Relaxed structures: HfPd9Zn2

In HfPd9Zn2, one Zn atom in 4 was replaced by Mg, Ga or In. All runs used one cell of 24 atoms, in which the atoms and the lattice relaxed.

HfPd9Zn2 (P4/mmm), relaxed in BEEF-vdW (VASP):
{"group": "P4/mmm", "cell": {"a": 3.988, "c": 11.916}, "sites": [["Hf", "1a", 0, 0, 0], ["Pd", "1c", 0.5, 0.5, 0], ["Pd", "2e", 0, 0.5, 0.5], ["Pd", "2h", 0.5, 0.5, 0.3329], ["Pd", "4i", 0, 0.5, 0.1685], ["Zn", "2g", 0, 0, 0.3394]]}

Mg substituting for Zn in HfPd9Zn2 (P4/mmm), 1 in 4, relaxed in r2SCAN (our DFT code):
{"group": "I4mm", "cell": {"a": 5.561, "c": 23.429}, "sites": [["Hf", "2a", 0, 0, 0.0001], ["Hf", "2a", 0, 0, 0.4987], ["Mg", "2a", 0, 0, 0.1694], ["Pd", "4b", 0, 0.5, 0.1669], ["Pd", "4b", 0, 0.5, 0.3333], ["Pd", "4b", 0, 0.5, 0.4997], ["Pd", "8c", 0.248, 0.248, 0.751], ["Pd", "8c", 0.248, 0.248, 0.5843], ["Pd", "8c", 0.2499, 0.2499, 0.4147], ["Zn", "2a", 0, 0, 0.3295], ["Zn", "2a", 0, 0, 0.6705], ["Zn", "2a", 0, 0, 0.8316]]}

Mg substituting for Zn in HfPd9Zn2 (P4/mmm), 1 in 4, relaxed in PBEsol (our DFT code):
{"group": "I4mm", "cell": {"a": 5.522, "c": 23.27}, "sites": [["Hf", "2a", 0, 0, 0.0001], ["Hf", "2a", 0, 0, 0.4988], ["Mg", "2a", 0, 0, 0.1693], ["Pd", "4b", 0, 0.5, 0.1672], ["Pd", "4b", 0, 0.5, 0.333], ["Pd", "4b", 0, 0.5, 0.4996], ["Pd", "8c", 0.248, 0.248, 0.5845], ["Pd", "8c", 0.248, 0.248, 0.7511], ["Pd", "8c", 0.2498, 0.2498, 0.4144], ["Zn", "2a", 0, 0, 0.3297], ["Zn", "2a", 0, 0, 0.6703], ["Zn", "2a", 0, 0, 0.8317]]}

Mg substituting for Zn in HfPd9Zn2 (P4/mmm), 1 in 4, relaxed in BEEF-vdW (VASP):
{"group": "I4mm", "cell": {"a": 5.652, "c": 23.89}, "sites": [["Hf", "2a", 0, 0, 0.0001], ["Hf", "2a", 0, 0, 0.4987], ["Mg", "2a", 0, 0, 0.1689], ["Pd", "4b", 0, 0.5, 0.1664], ["Pd", "4b", 0, 0.5, 0.3338], ["Pd", "4b", 0, 0.5, 0.4997], ["Pd", "8c", 0.2483, 0.2483, 0.7509], ["Pd", "8c", 0.2484, 0.2484, 0.5834], ["Pd", "8c", 0.2499, 0.2499, 0.4158], ["Zn", "2a", 0, 0, 0.3301], ["Zn", "2a", 0, 0, 0.67], ["Zn", "2a", 0, 0, 0.832]]}

Mg substituting for Zn in HfPd9Zn2 (P4/mmm), 1 in 4, relaxed in HSE06 (our DFT code):
{"group": "I4mm", "cell": {"a": 5.581, "c": 23.456}, "sites": [["Hf", "2a", 0, 0, 0.4986], ["Hf", "2a", 0, 0, 0.9999], ["Mg", "2a", 0, 0, 0.1695], ["Pd", "4b", 0, 0.5, 0.1664], ["Pd", "4b", 0, 0.5, 0.3338], ["Pd", "4b", 0, 0.5, 0.4997], ["Pd", "8c", 0.2479, 0.2479, 0.751], ["Pd", "8c", 0.2483, 0.2483, 0.5836], ["Pd", "8c", 0.25, 0.25, 0.4156], ["Zn", "2a", 0, 0, 0.3298], ["Zn", "2a", 0, 0, 0.67], ["Zn", "2a", 0, 0, 0.8318]]}

Ga substituting for Zn in HfPd9Zn2 (P4/mmm), 1 in 4, relaxed in r2SCAN (our DFT code):
{"group": "I4mm", "cell": {"a": 5.554, "c": 23.356}, "sites": [["Ga", "2a", 0, 0, 0.1719], ["Hf", "2a", 0, 0, 0.5001], ["Hf", "2a", 0, 0, 0.9997], ["Pd", "4b", 0, 0.5, 0], ["Pd", "4b", 0, 0.5, 0.1668], ["Pd", "4b", 0, 0.5, 0.3329], ["Pd", "8c", 0.2494, 0.2494, 0.0853], ["Pd", "8c", 0.2497, 0.2497, 0.9147], ["Pd", "8c", 0.2498, 0.2498, 0.2498], ["Zn", "2a", 0, 0, 0.3302], ["Zn", "2a", 0, 0, 0.67], ["Zn", "2a", 0, 0, 0.8296]]}

Ga substituting for Zn in HfPd9Zn2 (P4/mmm), 1 in 4, relaxed in PBEsol (our DFT code):
{"group": "I4mm", "cell": {"a": 5.518, "c": 23.17}, "sites": [["Ga", "2a", 0, 0, 0.1714], ["Hf", "2a", 0, 0, 0.5], ["Hf", "2a", 0, 0, 0.9997], ["Pd", "4b", 0, 0.5, 0], ["Pd", "4b", 0, 0.5, 0.1672], ["Pd", "4b", 0, 0.5, 0.3326], ["Pd", "8c", 0.2495, 0.2495, 0.0855], ["Pd", "8c", 0.2497, 0.2497, 0.9144], ["Pd", "8c", 0.2498, 0.2498, 0.2498], ["Zn", "2a", 0, 0, 0.3304], ["Zn", "2a", 0, 0, 0.6698], ["Zn", "2a", 0, 0, 0.8298]]}

Ga substituting for Zn in HfPd9Zn2 (P4/mmm), 1 in 4, relaxed in BEEF-vdW (VASP):
{"group": "I4mm", "cell": {"a": 5.642, "c": 23.826}, "sites": [["Ga", "2a", 0, 0, 0.1712], ["Hf", "2a", 0, 0, 0.5001], ["Hf", "2a", 0, 0, 0.9997], ["Pd", "4b", 0, 0.5, 0.0001], ["Pd", "4b", 0, 0.5, 0.1663], ["Pd", "4b", 0, 0.5, 0.3334], ["Pd", "8c", 0.2494, 0.2494, 0.0843], ["Pd", "8c", 0.2497, 0.2497, 0.2497], ["Pd", "8c", 0.2497, 0.2497, 0.9158], ["Zn", "2a", 0, 0, 0.3307], ["Zn", "2a", 0, 0, 0.6696], ["Zn", "2a", 0, 0, 0.8299]]}

Ga substituting for Zn in HfPd9Zn2 (P4/mmm), 1 in 4, relaxed in HSE06 (our DFT code):
{"group": "I4mm", "cell": {"a": 5.568, "c": 23.415}, "sites": [["Ga", "2a", 0, 0, 0.1722], ["Hf", "2a", 0, 0, 0.5], ["Hf", "2a", 0, 0, 0.9996], ["Pd", "4b", 0, 0.5, 0.0002], ["Pd", "4b", 0, 0.5, 0.1661], ["Pd", "4b", 0, 0.5, 0.3336], ["Pd", "8c", 0.2492, 0.2492, 0.0846], ["Pd", "8c", 0.2495, 0.2495, 0.2495], ["Pd", "8c", 0.2497, 0.2497, 0.9156], ["Zn", "2a", 0, 0, 0.3302], ["Zn", "2a", 0, 0, 0.6699], ["Zn", "2a", 0, 0, 0.8297]]}

In substituting for Zn in HfPd9Zn2 (P4/mmm), 1 in 4, relaxed in r2SCAN (our DFT code):
{"group": "I4mm", "cell": {"a": 5.572, "c": 23.565}, "sites": [["Hf", "2a", 0, 0, 0.4982], ["Hf", "2a", 0, 0, 0.9994], ["In", "2a", 0, 0, 0.17], ["Pd", "4b", 0, 0.5, 0.1667], ["Pd", "4b", 0, 0.5, 0.3341], ["Pd", "4b", 0, 0.5, 0.499], ["Pd", "8c", 0.2471, 0.2471, 0.7522], ["Pd", "8c", 0.2478, 0.2478, 0.5831], ["Pd", "8c", 0.2497, 0.2497, 0.9147], ["Zn", "2a", 0, 0, 0.3304], ["Zn", "2a", 0, 0, 0.6708], ["Zn", "2a", 0, 0, 0.8316]]}

In substituting for Zn in HfPd9Zn2 (P4/mmm), 1 in 4, relaxed in PBEsol (our DFT code):
{"group": "I4mm", "cell": {"a": 5.537, "c": 23.356}, "sites": [["Hf", "2a", 0, 0, 0.4984], ["Hf", "2a", 0, 0, 0.9994], ["In", "2a", 0, 0, 0.1699], ["Pd", "4b", 0, 0.5, 0.1671], ["Pd", "4b", 0, 0.5, 0.3337], ["Pd", "4b", 0, 0.5, 0.499], ["Pd", "8c", 0.2471, 0.2471, 0.7522], ["Pd", "8c", 0.2478, 0.2478, 0.5834], ["Pd", "8c", 0.2498, 0.2498, 0.9144], ["Zn", "2a", 0, 0, 0.3306], ["Zn", "2a", 0, 0, 0.6704], ["Zn", "2a", 0, 0, 0.8318]]}

In substituting for Zn in HfPd9Zn2 (P4/mmm), 1 in 4, relaxed in BEEF-vdW (VASP):
{"group": "I4mm", "cell": {"a": 5.659, "c": 24.05}, "sites": [["Hf", "2a", 0, 0, 0.4983], ["Hf", "2a", 0, 0, 0.9993], ["In", "2a", 0, 0, 0.1695], ["Pd", "4b", 0, 0.5, 0.1661], ["Pd", "4b", 0, 0.5, 0.3346], ["Pd", "4b", 0, 0.5, 0.499], ["Pd", "8c", 0.2474, 0.2474, 0.7521], ["Pd", "8c", 0.2481, 0.2481, 0.5821], ["Pd", "8c", 0.2498, 0.2498, 0.9158], ["Zn", "2a", 0, 0, 0.331], ["Zn", "2a", 0, 0, 0.6704], ["Zn", "2a", 0, 0, 0.8321]]}

In substituting for Zn in HfPd9Zn2 (P4/mmm), 1 in 4, relaxed in r2SCAN+rVV10 (our DFT code):
{"group": "I4mm", "cell": {"a": 5.549, "c": 23.44}, "sites": [["Hf", "2a", 0, 0, 0.4983], ["Hf", "2a", 0, 0, 0.9994], ["In", "2a", 0, 0, 0.17], ["Pd", "4b", 0, 0.5, 0.1669], ["Pd", "4b", 0, 0.5, 0.3339], ["Pd", "4b", 0, 0.5, 0.499], ["Pd", "8c", 0.2471, 0.2471, 0.7522], ["Pd", "8c", 0.2478, 0.2478, 0.5833], ["Pd", "8c", 0.2497, 0.2497, 0.9145], ["Zn", "2a", 0, 0, 0.3305], ["Zn", "2a", 0, 0, 0.6707], ["Zn", "2a", 0, 0, 0.8317]]}

In substituting for Zn in HfPd9Zn2 (P4/mmm), 1 in 4, relaxed in HSE06 (our DFT code):
{"group": "I4mm", "cell": {"a": 5.576, "c": 23.705}, "sites": [["Hf", "2a", 0, 0, 0.4983], ["Hf", "2a", 0, 0, 0.9993], ["In", "2a", 0, 0, 0.1698], ["Pd", "4b", 0, 0.5, 0.1658], ["Pd", "4b", 0, 0.5, 0.3348], ["Pd", "4b", 0, 0.5, 0.4992], ["Pd", "8c", 0.2476, 0.2476, 0.7519], ["Pd", "8c", 0.2483, 0.2483, 0.5824], ["Pd", "8c", 0.2498, 0.2498, 0.9158], ["Zn", "2a", 0, 0, 0.3306], ["Zn", "2a", 0, 0, 0.6706], ["Zn", "2a", 0, 0, 0.8317]]}
